Relaxed structures: Ge6STe5

In Ge6STe5, one Te atom in 10 (site 4 of 5) was replaced by P or As. All runs used one cell of 24 atoms, in which the atoms and the lattice relaxed.

Ge6STe5 (P1), relaxed in r2SCAN:
24
Lattice="0.023 8.2457 -0.0262 2.419 4.153 -7.4478 -10.6835 -2.0914 0.0602" pbc="T T T"
Te -3.459 2.044 -5.292
Te -7.15 4.126 -5.259
Te -3.448 6.167 -5.305
Te -7.139 8.249 -5.272
S -0.01 4.125 -4.979
S 0.002 8.248 -4.992
Ge -5.896 2.062 -3.859
Ge -2.145 4.117 -3.85
Ge -5.885 6.185 -3.872
Ge 1.026 6.279 -3.855
Ge -2.134 8.24 -3.863
Ge 1.015 2.156 -3.842
Te -1.173 2.052 -1.595
Te -1.161 6.175 -1.608
Te -4.724 -0.014 -1.473
Te -8.311 2.017 -1.536
Te -4.713 4.109 -1.486
Te -8.3 6.139 -1.549
Ge 0.047 8.24 -0.152
Ge 0.035 4.117 -0.139
Ge -7.116 -0.016 -0.024
Ge -3.546 2.055 -0.03
Ge -7.105 4.106 -0.037
Ge -3.535 6.177 -0.043

P substituting for Te (site 4 of 5) in Ge6STe5 (P1), 1 in 10, relaxed in r2SCAN:
24
Lattice="-0.0017 8.0939 -0.0269 2.3659 4.0691 -7.4465 -10.5333 -2.0214 0.0465" pbc="T T T"
Te -3.416 2.028 -5.299
Te -3.425 6.078 -5.309
Te -7.071 4.066 -5.249
Te -7.026 8.125 -5.206
S -0.027 4.055 -4.973
S -0.019 8.082 -5.033
Ge 0.973 6.093 -3.853
Ge -2.112 8.102 -3.873
Ge -5.781 2.089 -3.766
Ge 1.031 2.084 -3.802
Ge -2.134 4.059 -3.838
Ge -5.802 6.075 -3.788
Te -8.186 2.025 -1.572
Te -1.196 2.043 -1.563
Te -8.207 6.046 -1.564
Te -1.205 6.053 -1.593
Te -4.685 -0.006 -1.515
P -4.702 4.037 -1.449
Ge -6.763 4.05 -0.17
Ge -3.667 5.854 -0.171
Ge -7.034 -0.002 -0.069
Ge -10.485 2.044 -0.072
Ge -3.668 2.24 -0.149
Ge 0.007 8.09 -0.12

P substituting for Te (site 4 of 5) in Ge6STe5 (P1), 1 in 10, relaxed in PBEsol:
24
Lattice="0.0048 8.0889 -0.0146 2.3762 4.0589 -6.9017 -10.5212 -2.0285 0.0548" pbc="T T T"
Ge -8.115 1.996 -6.759
Ge -8.089 6.105 -6.786
Te -3.458 2.026 -4.941
Te -7.036 4.048 -4.88
Te -3.463 6.059 -4.941
S -0.06 8.072 -4.886
S -0.032 4.055 -4.796
Te -6.966 8.097 -4.842
Ge 1.056 2.09 -3.57
Ge 0.963 6.054 -3.616
Ge -2.086 4.042 -3.509
Ge -2.081 8.095 -3.526
Ge -5.713 2.106 -3.306
Ge -5.708 5.987 -3.294
Te -8.249 2.027 -1.52
Te -1.196 2.037 -1.461
P -4.712 4.047 -1.475
Te -8.26 6.046 -1.508
Te -1.209 6.048 -1.484
Te -4.638 0.001 -1.427
Ge -3.606 2.299 -0.069
Ge -6.772 4.054 -0.123
Ge -3.626 5.806 -0.092
Ge -7.027 -0.006 0.009

P substituting for Te (site 4 of 5) in Ge6STe5 (P1), 1 in 10, relaxed in HSE06:
24
Lattice="-0.0037 8.0535 -0.0051 2.3558 4.0283 -7.4079 -10.4822 -2.0086 0.0442" pbc="T T T"
Te -3.407 2.017 -5.281
Te -3.417 6.042 -5.278
Te -7.036 4.029 -5.226
Te -6.985 8.065 -5.165
S -0.017 8.042 -5
S -0.027 4.03 -4.945
Ge 1.039 2.035 -3.775
Ge -2.131 4.028 -3.802
Ge 0.973 6.028 -3.812
Ge -2.106 8.055 -3.832
Ge -5.75 2.064 -3.73
Ge -5.764 6.013 -3.734
Te -8.153 2.028 -1.561
Te -1.195 2.035 -1.564
Te -1.205 6.024 -1.588
Te -4.661 -0.002 -1.518
P -4.681 4.024 -1.461
Te -8.177 6.027 -1.544
Ge -3.643 5.824 -0.152
Ge -6.998 -0.002 -0.054
Ge -3.643 2.231 -0.14
Ge -6.728 4.03 -0.148
Ge 0 8.044 -0.086
Ge -10.441 2.037 -0.048

As substituting for Te (site 4 of 5) in Ge6STe5 (P1), 1 in 10, relaxed in r2SCAN:
24
Lattice="0.0021 8.116 -0.0309 2.3726 4.0846 -7.4559 -10.5565 -2.0318 0.047" pbc="T T T"
Te -3.422 2.032 -5.301
Te -7.083 4.078 -5.256
Te -3.427 6.091 -5.311
Te -7.047 8.146 -5.225
S -0.023 4.07 -4.975
S -0.017 8.098 -5.027
Ge 0.978 6.117 -3.856
Ge -2.113 8.123 -3.876
Ge -5.786 2.102 -3.785
Ge 1.034 2.104 -3.812
Ge -2.143 4.068 -3.841
Ge -5.804 6.085 -3.806
Te -8.218 2.018 -1.562
Te -1.191 2.04 -1.559
Te -8.228 6.063 -1.561
Te -1.197 6.075 -1.591
Te -4.693 -0.007 -1.51
As -4.708 4.046 -1.544
Ge -6.837 4.059 -0.17
Ge -3.642 5.921 -0.172
Ge -7.049 -0.005 -0.057
Ge -10.515 2.045 -0.062
Ge -3.642 2.196 -0.145
Ge 0.016 8.111 -0.116

As substituting for Te (site 4 of 5) in Ge6STe5 (P1), 1 in 10, relaxed in PBEsol:
24
Lattice="0.0044 8.0996 -0.0152 2.3755 4.0647 -6.9249 -10.5385 -2.0307 0.0488" pbc="T T T"
Ge -8.132 2.008 -6.809
Ge -8.112 6.108 -6.829
Te -3.469 2.026 -4.959
Te -3.471 6.072 -4.96
Te -7.054 4.054 -4.908
Te -6.998 8.107 -4.886
S -0.051 8.087 -4.876
S -0.041 4.061 -4.805
Ge 1.042 2.085 -3.588
Ge 0.964 6.061 -3.623
Ge -2.114 4.05 -3.517
Ge -2.089 8.105 -3.542
Ge -5.744 2.089 -3.356
Ge -5.74 6.018 -3.348
Te -8.263 2.029 -1.524
Te -1.189 2.033 -1.469
As -4.683 4.049 -1.509
Te -8.271 6.06 -1.518
Te -1.203 6.062 -1.49
Te -4.642 0.003 -1.43
Ge -6.832 4.06 -0.108
Ge -3.592 5.884 -0.052
Ge -7.039 -0.005 0.005
Ge -3.573 2.229 -0.028

As substituting for Te (site 4 of 5) in Ge6STe5 (P1), 1 in 10, relaxed in HSE06:
24
Lattice="-0.0038 8.0741 -0.0033 2.3575 4.0366 -7.419 -10.5008 -2.0136 0.0401" pbc="T T T"
Te -3.413 2.022 -5.284
Te -3.419 6.056 -5.279
Te -7.05 4.039 -5.237
Te -7.01 8.082 -5.191
S -0.019 8.062 -4.988
S -0.028 4.041 -4.944
Ge 1.033 2.038 -3.79
Ge -5.763 2.065 -3.759
Ge -2.147 4.037 -3.801
Ge -5.77 6.021 -3.756
Ge 0.974 6.04 -3.812
Ge -2.114 8.076 -3.829
Te -8.178 2.028 -1.552
Te -1.188 2.032 -1.561
Te -1.199 6.046 -1.584
Te -4.666 0.001 -1.516
As -4.683 4.039 -1.549
Te -8.197 6.048 -1.538
Ge -3.617 2.187 -0.138
Ge -6.799 4.042 -0.143
Ge -3.62 5.892 -0.145
Ge 0.004 8.062 -0.078
Ge -7.009 -0.001 -0.044
Ge -10.467 2.04 -0.045
